Relaxed structures: Y3SnC

In Y3SnC, every Sn atom was replaced by Si or Ge. Each began in the structure of Y3SnC, and the atoms and the lattice relaxed within its symmetry.

Y3SnC (Pm-3m), relaxed in r2SCAN (VASP):
{"group": "Pm-3m", "cell": {"a": 4.887}, "sites": [["C", "1b", 0.5, 0.5, 0.5], ["Sn", "1a", 0, 0, 0], ["Y", "3c", 0, 0.5, 0.5]]}

Y3SnC (Pm-3m), relaxed in TM (VASP):
{"group": "Pm-3m", "cell": {"a": 4.855}, "sites": [["C", "1b", 0.5, 0.5, 0.5], ["Sn", "1a", 0, 0, 0], ["Y", "3c", 0, 0.5, 0.5]]}

Y3SnC (Pm-3m), relaxed in rSCAN (VASP):
{"group": "Pm-3m", "cell": {"a": 4.879}, "sites": [["C", "1b", 0.5, 0.5, 0.5], ["Sn", "1a", 0, 0, 0], ["Y", "3c", 0, 0.5, 0.5]]}

Y3SnC (Pm-3m), relaxed in HSE06 (VASP):
{"group": "Pm-3m", "cell": {"a": 4.874}, "sites": [["C", "1b", 0.5, 0.5, 0.5], ["Sn", "1a", 0, 0, 0], ["Y", "3c", 0, 0.5, 0.5]]}

Y3SiC (Pm-3m), unstable to distortion according to a learned potential, relaxed in r2SCAN (VASP):
{"group": "Pm-3m", "cell": {"a": 4.795}, "sites": [["C", "1b", 0.5, 0.5, 0.5], ["Si", "1a", 0, 0, 0], ["Y", "3c", 0, 0.5, 0.5]]}

Y3SiC (Pm-3m), unstable to distortion according to a learned potential, relaxed in TM (VASP):
{"group": "Pm-3m", "cell": {"a": 4.768}, "sites": [["C", "1b", 0.5, 0.5, 0.5], ["Si", "1a", 0, 0, 0], ["Y", "3c", 0, 0.5, 0.5]]}

Y3SiC (Pm-3m), unstable to distortion according to a learned potential, relaxed in rSCAN (VASP):
{"group": "Pm-3m", "cell": {"a": 4.789}, "sites": [["C", "1b", 0.5, 0.5, 0.5], ["Si", "1a", 0, 0, 0], ["Y", "3c", 0, 0.5, 0.5]]}

Y3SiC (Pm-3m), unstable to distortion according to a learned potential, relaxed in HSE06 (VASP):
{"group": "Pm-3m", "cell": {"a": 4.784}, "sites": [["C", "1b", 0.5, 0.5, 0.5], ["Si", "1a", 0, 0, 0], ["Y", "3c", 0, 0.5, 0.5]]}

Y3GeC (Pm-3m), relaxed in PBEsol (Quantum ESPRESSO):
{"group": "Pm-3m", "cell": {"a": 4.762}, "sites": [["C", "1b", 0.5, 0.5, 0.5], ["Ge", "1a", 0, 0, 0], ["Y", "3c", 0, 0.5, 0.5]]}

Y3GeC (Pm-3m), relaxed in TM (VASP):
{"group": "Pm-3m", "cell": {"a": 4.781}, "sites": [["C", "1b", 0.5, 0.5, 0.5], ["Ge", "1a", 0, 0, 0], ["Y", "3c", 0, 0.5, 0.5]]}

Y3GeC (Pm-3m), relaxed in rSCAN (VASP):
{"group": "Pm-3m", "cell": {"a": 4.804}, "sites": [["C", "1b", 0.5, 0.5, 0.5], ["Ge", "1a", 0, 0, 0], ["Y", "3c", 0, 0.5, 0.5]]}

Y3GeC (Pm-3m), relaxed in HSE06 (VASP):
{"group": "Pm-3m", "cell": {"a": 4.802}, "sites": [["C", "1b", 0.5, 0.5, 0.5], ["Ge", "1a", 0, 0, 0], ["Y", "3c", 0, 0.5, 0.5]]}

Y3GeC (Pm-3m), held on the lattice of Y3SnC, relaxed in r2SCAN (VASP):
{"group": "Pm-3m", "cell": {"a": 4.887}, "sites": [["C", "1b", 0.5, 0.5, 0.5], ["Ge", "1a", 0, 0, 0], ["Y", "3c", 0, 0.5, 0.5]]}

Y3GeC (Pm-3m), held on the lattice of Y3SnC, relaxed in PBEsol (Quantum ESPRESSO):
{"group": "Pm-3m", "cell": {"a": 4.832}, "sites": [["C", "1b", 0.5, 0.5, 0.5], ["Ge", "1a", 0, 0, 0], ["Y", "3c", 0, 0.5, 0.5]]}

Y3GeC (Pm-3m), held on the lattice of Y3SnC, relaxed in TM (VASP):
{"group": "Pm-3m", "cell": {"a": 4.856}, "sites": [["C", "1b", 0.5, 0.5, 0.5], ["Ge", "1a", 0, 0, 0], ["Y", "3c", 0, 0.5, 0.5]]}

Y3GeC (Pm-3m), held on the lattice of Y3SnC, relaxed in rSCAN (VASP):
{"group": "Pm-3m", "cell": {"a": 4.879}, "sites": [["C", "1b", 0.5, 0.5, 0.5], ["Ge", "1a", 0, 0, 0], ["Y", "3c", 0, 0.5, 0.5]]}

Y3GeC (Pm-3m), held on the lattice of Y3SnC, relaxed in HSE06 (VASP):
{"group": "Pm-3m", "cell": {"a": 4.874}, "sites": [["C", "1b", 0.5, 0.5, 0.5], ["Ge", "1a", 0, 0, 0], ["Y", "3c", 0, 0.5, 0.5]]}
